Crystal record: Cu4Hg2Ge2Te3S5 (Pm)

Cu4Hg2Ge2Te3S5 was derived from Cu2HgGeS4 (Pmn21) by replacing 37.5% of the S by Te in an ordered pattern.

How was it computed?
Structure relaxed by r2SCAN in the program VASP. Also run on that structure: the hybrid HSE06 (VASP). Relaxed separately: PBEsol (Quantum ESPRESSO).

Computing times, on virtual CPUs of a shared AMD EPYC server
Method | k-points | One run
r2SCAN (VASP) | 3×4×4 | not given
r2SCAN (GPAW) | 3×4×4 | 22 min on 8 CPUs
PBEsol (Quantum ESPRESSO) | 3×4×4 | not given
HSE06 (VASP) | 2×2×2 | not given
One run is the wall time to compute the 16-atom cell from scratch, at fixed geometry with those k-points, plus any analysis of its bands, orbitals and charges, which differs between methods.

Spin-orbit coupling is left out of the properties listed below, though the crystal holds Hg and Te. The formation energy's elemental references include the S8 molecule.

Where are the atoms?
The crystal is monoclinic (Pm). Its primitive cell in extended XYZ format, in Å:
16
Lattice="8.1135 0 0 0 6.8121 -0.001 0 -0.0009 6.6742" pbc="T T T"
Te 0 4.644 5.993
Te 0 1.844 2.382
Te 4.057 4.807 5.711
S 4.057 2.279 2.675
S 1.885 1.057 5.706
S 2.262 5.758 2.413
S 6.229 1.057 5.706
S 5.851 5.758 2.413
Cu 2.071 5.902 0.159
Cu 2.241 1.044 3.416
Cu 6.043 5.902 0.159
Cu 5.873 1.044 3.416
Ge 0 2.102 6.469
Ge 4.057 4.543 3.127
Hg 0 4.495 3.223
Hg 4.057 2.255 0.082

What is known of its stability?
At 0 K, the machine-learned potential PET-OMAD-S+D3(BJ) finds a vibration that is very soft or unstable. Its r2SCAN energy of mixing from Cu2HgGeS4 and Cu2HgGeTe4 in the Pmn21 structure is +43 meV/atom.

What does the calculation predict?
Property | r2SCAN | HSE06 | PBEsol
Band gap (eV) | 0.00 | 0.42 | 0.00
Formation energy (eV/atom) | −0.250 | n/a | −0.189
Volume per atom (Å³) | 23.06 | n/a | 22.51

It has no band gap in r2SCAN.